Relaxed structures: Pt3AuAl8

In Pt3AuAl8, every Au atom was replaced by Ni, Cu or Hg. Each began in the structure of Pt3AuAl8, and the atoms and the lattice relaxed within its symmetry.

Pt3AuAl8 (Pm-3m), relaxed in LDA (VASP):
{"group": "Pm-3m", "cell": {"a": 5.892}, "sites": [["Al", "8g", 0.2457, 0.2457, 0.2457], ["Au", "1b", 0.5, 0.5, 0.5], ["Pt", "3d", 0, 0, 0.5]]}

Pt3AuAl8 (Pm-3m), relaxed in r2SCAN+rVV10 (our DFT code):
{"group": "Pm-3m", "cell": {"a": 5.921}, "sites": [["Al", "8g", 0.2455, 0.2455, 0.2455], ["Au", "1b", 0.5, 0.5, 0.5], ["Pt", "3d", 0, 0, 0.5]]}

Pt3AuAl8 (Pm-3m), relaxed in OFR2 (VASP):
{"group": "Pm-3m", "cell": {"a": 5.915}, "sites": [["Al", "8g", 0.2456, 0.2456, 0.2456], ["Au", "1b", 0.5, 0.5, 0.5], ["Pt", "3d", 0, 0, 0.5]]}

Pt3AuAl8 (Pm-3m), relaxed in rev-vdW-DF2 (CP2K):
{"group": "Pm-3m", "cell": {"a": 5.966}, "sites": [["Al", "8g", 0.2458, 0.2458, 0.2458], ["Au", "1b", 0.5, 0.5, 0.5], ["Pt", "3d", 0, 0, 0.5]]}

NiPt3Al8 (Pm-3m), relaxed in PBEsol (our DFT code):
{"group": "Pm-3m", "cell": {"a": 5.831}, "sites": [["Al", "8g", 0.2574, 0.2574, 0.2574], ["Ni", "1b", 0.5, 0.5, 0.5], ["Pt", "3d", 0, 0, 0.5]]}

NiPt3Al8 (Pm-3m), relaxed in r2SCAN+rVV10 (our DFT code):
{"group": "Pm-3m", "cell": {"a": 5.827}, "sites": [["Al", "8g", 0.2575, 0.2575, 0.2575], ["Ni", "1b", 0.5, 0.5, 0.5], ["Pt", "3d", 0, 0, 0.5]]}

NiPt3Al8 (Pm-3m), relaxed in OFR2 (VASP):
{"group": "Pm-3m", "cell": {"a": 5.822}, "sites": [["Al", "8g", 0.2576, 0.2576, 0.2576], ["Ni", "1b", 0.5, 0.5, 0.5], ["Pt", "3d", 0, 0, 0.5]]}

NiPt3Al8 (Pm-3m), relaxed in HSE06 (our DFT code):
{"group": "Pm-3m", "cell": {"a": 5.839}, "sites": [["Al", "8g", 0.2573, 0.2573, 0.2573], ["Ni", "1b", 0.5, 0.5, 0.5], ["Pt", "3d", 0, 0, 0.5]]}

CuPt3Al8 (Pm-3m), relaxed in PBEsol (our DFT code):
{"group": "Pm-3m", "cell": {"a": 5.86}, "sites": [["Al", "8g", 0.2523, 0.2523, 0.2523], ["Cu", "1b", 0.5, 0.5, 0.5], ["Pt", "3d", 0, 0, 0.5]]}

CuPt3Al8 (Pm-3m), relaxed in r2SCAN+rVV10 (our DFT code):
{"group": "Pm-3m", "cell": {"a": 5.856}, "sites": [["Al", "8g", 0.2524, 0.2524, 0.2524], ["Cu", "1b", 0.5, 0.5, 0.5], ["Pt", "3d", 0, 0, 0.5]]}

CuPt3Al8 (Pm-3m), relaxed in OFR2 (VASP):
{"group": "Pm-3m", "cell": {"a": 5.851}, "sites": [["Al", "8g", 0.2523, 0.2523, 0.2523], ["Cu", "1b", 0.5, 0.5, 0.5], ["Pt", "3d", 0, 0, 0.5]]}

CuPt3Al8 (Pm-3m), relaxed in HSE06 (our DFT code):
{"group": "Pm-3m", "cell": {"a": 5.877}, "sites": [["Al", "8g", 0.2508, 0.2508, 0.2508], ["Cu", "1b", 0.5, 0.5, 0.5], ["Pt", "3d", 0, 0, 0.5]]}

HgPt3Al8 (Pm-3m), relaxed in PBEsol (our DFT code):
{"group": "Pm-3m", "cell": {"a": 5.972}, "sites": [["Al", "8g", 0.2396, 0.2396, 0.2396], ["Hg", "1b", 0.5, 0.5, 0.5], ["Pt", "3d", 0, 0, 0.5]]}

HgPt3Al8 (Pm-3m), relaxed in LDA (VASP):
{"group": "Pm-3m", "cell": {"a": 5.939}, "sites": [["Al", "8g", 0.2401, 0.2401, 0.2401], ["Hg", "1b", 0.5, 0.5, 0.5], ["Pt", "3d", 0, 0, 0.5]]}

HgPt3Al8 (Pm-3m), relaxed in r2SCAN+rVV10 (our DFT code):
{"group": "Pm-3m", "cell": {"a": 5.969}, "sites": [["Al", "8g", 0.2391, 0.2391, 0.2391], ["Hg", "1b", 0.5, 0.5, 0.5], ["Pt", "3d", 0, 0, 0.5]]}

HgPt3Al8 (Pm-3m), relaxed in OFR2 (VASP):
{"group": "Pm-3m", "cell": {"a": 5.964}, "sites": [["Al", "8g", 0.2393, 0.2393, 0.2393], ["Hg", "1b", 0.5, 0.5, 0.5], ["Pt", "3d", 0, 0, 0.5]]}

HgPt3Al8 (Pm-3m), relaxed in HSE06 (our DFT code):
{"group": "Pm-3m", "cell": {"a": 5.996}, "sites": [["Al", "8g", 0.2351, 0.2351, 0.2351], ["Hg", "1b", 0.5, 0.5, 0.5], ["Pt", "3d", 0, 0, 0.5]]}

HgPt3Al8 (Pm-3m), relaxed in rev-vdW-DF2 (CP2K):
{"group": "Pm-3m", "cell": {"a": 6.026}, "sites": [["Al", "8g", 0.238, 0.238, 0.238], ["Hg", "1b", 0.5, 0.5, 0.5], ["Pt", "3d", 0, 0, 0.5]]}
